Relaxed structures: PdHF6

One point defect at a time was put into PdHF6: Pd vacancy; Pd interstitial. The perfect cell has 32 atoms. Its lattice was held, and the atoms relaxed.

PdHF6 (C2/m), relaxed in r2SCAN+D3(BJ):
{"group": "C2/m", "cell": {"a": 5.013, "b": 8.274, "c": 5.159, "beta": 118.32}, "sites": [["F", "4i", 0.0664, 0.5, 0.7447], ["F", "8j", 0.0369, 0.1583, 0.763], ["H", "2d", 0, 0.5, 0.5], ["Pd", "2a", 0, 0, 0]]}

PdHF6 (C2/m), relaxed in rVV10:
{"group": "C2/m", "cell": {"a": 4.997, "b": 8.325, "c": 5.174, "beta": 116.82}, "sites": [["F", "4i", 0.0639, 0.5, 0.7452], ["F", "8j", 0.046, 0.1606, 0.7629], ["H", "2d", 0, 0.5, 0.5], ["Pd", "2a", 0, 0, 0]]}

A neutral Pd vacancy in PdHF6 (C2/m), 32-atom cell, relaxed in r2SCAN+D3(BJ):
{"group": "C2/m", "cell": {"a": 13.442, "b": 8.274, "c": 9.084, "beta": 131.76}, "sites": [["F", "4i", 0.0871, 0, 0.4695], ["F", "4i", 0.1028, 0.5, 0.9751], ["F", "4i", 0.1535, 0.5, 0.7789], ["F", "4i", 0.1956, 0, 0.3182], ["F", "8j", 0.0346, 0.1697, 0.9677], ["F", "8j", 0.0723, 0.341, 0.4517], ["F", "8j", 0.164, 0.1577, 0.7911], ["F", "8j", 0.19, 0.3415, 0.3057], ["H", "4i", 0.1257, 0.5, 0.8808], ["H", "4i", 0.1478, 0, 0.3604], ["Pd", "2d", 0, 0.5, 0.5], ["Pd", "4i", 0.236, 0, 0.7392]]}

A neutral Pd vacancy in PdHF6 (C2/m), 32-atom cell, relaxed in rVV10:
{"group": "C2/m", "cell": {"a": 13.369, "b": 8.325, "c": 9.242, "beta": 131.66}, "sites": [["F", "4i", 0.0864, 0, 0.4715], ["F", "4i", 0.0999, 0.5, 0.9708], ["F", "4i", 0.1559, 0.5, 0.7796], ["F", "4i", 0.192, 0, 0.3191], ["F", "8j", 0.0375, 0.1681, 0.9704], ["F", "8j", 0.0756, 0.3387, 0.4538], ["F", "8j", 0.1616, 0.16, 0.7931], ["F", "8j", 0.1861, 0.3393, 0.3005], ["H", "4i", 0.1253, 0.5, 0.8798], ["H", "4i", 0.1467, 0, 0.3672], ["Pd", "2d", 0, 0.5, 0.5], ["Pd", "4i", 0.2366, 0, 0.7425]]}

A neutral Pd interstitial in PdHF6 (C2/m), 32-atom cell, relaxed in r2SCAN+D3(BJ):
{"group": "C2", "cell": {"a": 13.442, "b": 8.274, "c": 9.084, "beta": 131.76}, "sites": [["F", "4c", 0.0652, 0.6347, 0.4327], ["F", "4c", 0.0691, 0.3183, 0.4442], ["F", "4c", 0.0771, 0.8569, 0.958], ["F", "4c", 0.0815, 0.1961, 0.969], ["F", "4c", 0.084, 0.9934, 0.4579], ["F", "4c", 0.1024, 0.4975, 0.9775], ["F", "4c", 0.1481, 0.0311, 0.2824], ["F", "4c", 0.1607, 0.8211, 0.7656], ["F", "4c", 0.1636, 0.1359, 0.801], ["F", "4c", 0.1647, 0.4793, 0.7803], ["F", "4c", 0.1686, 0.6744, 0.2702], ["F", "4c", 0.182, 0.3521, 0.3205], ["H", "4c", 0.1153, 0.0142, 0.3702], ["H", "4c", 0.1394, 0.4907, 0.8602], ["Pd", "2a", 0, 0.0394, 0], ["Pd", "2a", 0, 0.6738, 0], ["Pd", "2b", 0, 0.4777, 0.5], ["Pd", "4c", 0.2359, 0.9893, 0.7359]]}

A neutral Pd interstitial in PdHF6 (C2/m), 32-atom cell, relaxed in rVV10:
{"group": "C2", "cell": {"a": 13.369, "b": 8.325, "c": 9.242, "beta": 131.66}, "sites": [["F", "4c", 0.0696, 0.631, 0.4366], ["F", "4c", 0.0748, 0.3115, 0.4501], ["F", "4c", 0.0784, 0.869, 0.9546], ["F", "4c", 0.0844, 0.2049, 0.9676], ["F", "4c", 0.087, 0.9812, 0.4533], ["F", "4c", 0.1115, 0.5028, 0.9769], ["F", "4c", 0.1435, 0.1309, 0.777], ["F", "4c", 0.1537, 0.0385, 0.2827], ["F", "4c", 0.1561, 0.812, 0.7583], ["F", "4c", 0.166, 0.3568, 0.2989], ["F", "4c", 0.1672, 0.4734, 0.7795], ["F", "4c", 0.1731, 0.6797, 0.2699], ["H", "4c", 0.1212, 0.0128, 0.3687], ["H", "4c", 0.143, 0.489, 0.863], ["Pd", "2a", 0, 0.0482, 0], ["Pd", "2a", 0, 0.6786, 0], ["Pd", "2b", 0, 0.4726, 0.5], ["Pd", "4c", 0.2328, 0.9873, 0.7339]]}
